Relaxed structures: YSc2InN4

Biaxial strain was applied to YSc2InN4 in the (001) plane. Positive strain is tensile. Indices refer to the conventional cell of the ordered crystal (Pmm2). The atoms and the rest of the lattice relaxed, so that the only stress is the imposed one.

YSc2InN4 (Pmm2), relaxed in PBEsol (VASP):
{"group": "Pmm2", "cell": {"a": 3.27, "b": 4.628, "c": 6.525}, "sites": [["In", "1d", 0.5, 0.5, 0.7451], ["N", "1b", 0, 0.5, 0.0174], ["N", "1b", 0, 0.5, 0.49], ["N", "1c", 0.5, 0, 0.2625], ["N", "1c", 0.5, 0, 0.7353], ["Sc", "1a", 0, 0, 0.4948], ["Sc", "1d", 0.5, 0.5, 0.2581], ["Y", "1a", 0, 0, 0.9968]]}

YSc2InN4 (Pmm2), -2% biaxial strain in the (001) plane, relaxed in PBEsol (VASP):
{"group": "Pmm2", "cell": {"a": 3.204, "b": 4.535, "c": 6.605}, "sites": [["In", "1d", 0.5, 0.5, 0.7439], ["N", "1b", 0, 0.5, 0.0192], ["N", "1b", 0, 0.5, 0.4899], ["N", "1c", 0.5, 0, 0.263], ["N", "1c", 0.5, 0, 0.735], ["Sc", "1a", 0, 0, 0.4942], ["Sc", "1d", 0.5, 0.5, 0.2582], ["Y", "1a", 0, 0, 0.9966]]}

YSc2InN4 (Pmm2), -1% biaxial strain in the (001) plane, relaxed in PBEsol (VASP):
{"group": "Pmm2", "cell": {"a": 3.237, "b": 4.581, "c": 6.564}, "sites": [["In", "1d", 0.5, 0.5, 0.7445], ["N", "1b", 0, 0.5, 0.0182], ["N", "1b", 0, 0.5, 0.49], ["N", "1c", 0.5, 0, 0.2627], ["N", "1c", 0.5, 0, 0.7351], ["Sc", "1a", 0, 0, 0.4945], ["Sc", "1d", 0.5, 0.5, 0.2582], ["Y", "1a", 0, 0, 0.9967]]}

YSc2InN4 (Pmm2), +1% biaxial strain in the (001) plane, relaxed in PBEsol (VASP):
{"group": "Pmm2", "cell": {"a": 3.303, "b": 4.674, "c": 6.49}, "sites": [["In", "1d", 0.5, 0.5, 0.7456], ["N", "1b", 0, 0.5, 0.0167], ["N", "1b", 0, 0.5, 0.4901], ["N", "1c", 0.5, 0, 0.2623], ["N", "1c", 0.5, 0, 0.7355], ["Sc", "1a", 0, 0, 0.495], ["Sc", "1d", 0.5, 0.5, 0.258], ["Y", "1a", 0, 0, 0.9968]]}

YSc2InN4 (Pmm2), +2% biaxial strain in the (001) plane, relaxed in PBEsol (VASP):
{"group": "Pmm2", "cell": {"a": 3.335, "b": 4.72, "c": 6.458}, "sites": [["In", "1d", 0.5, 0.5, 0.7461], ["N", "1b", 0, 0.5, 0.0161], ["N", "1b", 0, 0.5, 0.4901], ["N", "1c", 0.5, 0, 0.2622], ["N", "1c", 0.5, 0, 0.7358], ["Sc", "1a", 0, 0, 0.4951], ["Sc", "1d", 0.5, 0.5, 0.2578], ["Y", "1a", 0, 0, 0.9968]]}

YSc2InN4 (Pmm2), +2% biaxial strain in the (001) plane, other dimensions held, relaxed in PBEsol (VASP):
{"group": "Pmm2", "cell": {"a": 3.335, "b": 4.72, "c": 6.525}, "sites": [["In", "1d", 0.5, 0.5, 0.7455], ["N", "1b", 0, 0.5, 0.0166], ["N", "1b", 0, 0.5, 0.4898], ["N", "1c", 0.5, 0, 0.2624], ["N", "1c", 0.5, 0, 0.7359], ["Sc", "1a", 0, 0, 0.4949], ["Sc", "1d", 0.5, 0.5, 0.2579], ["Y", "1a", 0, 0, 0.9969]]}
